Crystal record: ZrGeO4 (I41/amd)

ZrGeO4 was modelled from ZrSiO4 (I41/amd) by replacing Si by Ge.

Method
The geometry is from r2SCAN (our DFT code, 500 eV cutoff) under symmetry constraints. Single-point runs followed with G0W0@HSE06 (VASP). Values from PBEsol (our DFT code) follow a separate relaxation.

Computing times, on virtual CPUs of a shared AMD EPYC server
Method | k-points | One run
r2SCAN (our DFT code) | 6×6×6 | 34 s on 1 CPU
PBEsol (our DFT code) | 6×6×6 | 17 s on 1 CPU
r2SCAN+D3(BJ) (our DFT code) | 6×6×6 | 17 s on 1 CPU
r2SCAN50 (VASP) | 3×3×3 | not given
HSE06 (our DFT code) | 3×3×3 | 34 s on 1 CPU
G0W0@HSE06 (VASP) | 3×3×3 | not given
G0W0+BSE (VASP) | 4×4×4 | not given
One run is the wall time to compute the 12-atom cell from scratch, at fixed geometry with those k-points, plus any analysis of its bands, orbitals and charges, which differs between methods. The time of a method with +BSE in its name includes its semilocal bands and screening, but not the run whose gap it borrows.

The G0W0@HSE06 gap is rough, as its basis and k-mesh aren't fully converged.

Structure
Tetragonal, I41/amd (No. 141, origin choice 1), with a = 6.712 Å, c = 6.276 Å
O 16h (0.313, 0, 0.058)
Ge 4b (0, 0, 1/2)
Zr 4a (0, 0, 0)

Zr has 8 O at 2.13 to 2.31 Å; Ge has 4 O at 1.74 Å.

Stability
At 0 K, r2SCAN finds no imaginary vibration at the zone centre.

Properties
Band gap (eV): r2SCAN gives 5.12, G0W0@HSE06 gives 7.26, PBEsol gives 4.27
Formation energy (eV/atom): r2SCAN gives −2.783, PBEsol gives −2.616
Volume per atom (Å³): r2SCAN gives 11.78, PBEsol gives 11.74
Mean static permittivity: r2SCAN gives 14.6, PBEsol gives 14.9
Bulk modulus (GPa): PBEsol gives 205
Harmonic-mean electron mass (m_e): r2SCAN gives 0.663, PBEsol gives 0.572

In r2SCAN the gap is direct; the valence edge is mainly O p. r2SCAN50 typically makes a semiconductor's gap 2.2 eV too wide. The hybrid r2SCAN50 in the program VASP disagrees on the band gap, giving 9.94 eV. Excitons were added by the Bethe-Salpeter equation (G0W0+BSE, in VASP), on PBEsol bands moved rigidly to the gap of G0W0@HSE06. The equation's k-mesh and limited bands can put its refractive index 5% off, or 10% near the absorption edge. Too narrow a borrowed gap puts the excitons too low by as much, and an index too high. In G0W0+BSE, the mean refractive index at 589 nm is 2.05.

Experiment
The measured lattice constant a is 6.694 Å (Hirano et al., 2002), while r2SCAN gives 6.712 Å. The measured lattice constant c is 6.265 Å (Hirano et al., 2002), while r2SCAN gives 6.276 Å.